Crystal record: Cs6ZnSnS6 (Cm)

The starting structure is that of Rb3InS3 (C2/m), with Rb replaced by Cs and In replaced by equal parts of Zn and Sn in one ordered arrangement.

How was it computed?
We optimised the atoms and lattice with plane-wave PBEsol in VASP, keeping the symmetry. We then ran the hybrid HSE06@PBE (GPAW) on the result. For comparison we relaxed it with the machine-learned potential PET-MAD-S 1.6.

Computing times, on virtual CPUs of a shared server
Method | k-points | One run
PBEsol (VASP) | 4×4×3 | not given
HSE06@PBE (GPAW) | 2×2×2 | 3 min on 4 CPUs
PET-MAD-S 1.6 | n/a | under 1 s on 1 CPU
One run is the wall time to compute the 14-atom cell from scratch, at fixed geometry with those k-points, plus any analysis of its bands, orbitals and charges, which differs between methods.

The formation energy's elemental references include the S8 molecule.

What does the calculation predict?
Band gap (eV): PBEsol gives 1.95, HSE06@PBE gives 3.07
Formation energy (eV/atom): PBEsol gives −1.072, PET-MAD-S 1.6 gives −1.269
Volume per atom (Å³): PBEsol gives 35.44, PET-MAD-S 1.6 gives 36.69
Bulk modulus (GPa): PET-MAD-S 1.6 gives 17
Harmonic-mean electron mass (m_e): PBEsol gives 0.415

In PBEsol the gap is direct; the valence edge is mainly S p; the conduction edge is mainly S p, Sn s and S s.

What is known of its stability?
At 0 K, PET-MAD-S 1.6 finds no imaginary vibration at the zone centre.

Where are the atoms?
The crystal is monoclinic (Cm). Its primitive cell in POSCAR format:
Cs6ZnSnS6
1.0
1.1248 -6.8394 4.4368
1.1248 6.8394 4.4368
-8.175 0 -0.0013
S Zn Sn Cs
6 1 1 6
Direct
0.6516 0.9333 0.2764
0.3988 0.3988 0.1558
0.6016 0.6016 0.8398
0.3513 0.0685 0.7222
0.0685 0.3513 0.7222
0.9333 0.6516 0.2764
0.3235 0.3235 0.8371
0.66 0.66 0.1448
0.2406 0.7459 0.9913
0.3228 0.6784 0.5105
0.8975 0.8975 0.6614
0.6784 0.3228 0.5105
0.7459 0.2406 0.9913
0.1262 0.1262 0.3602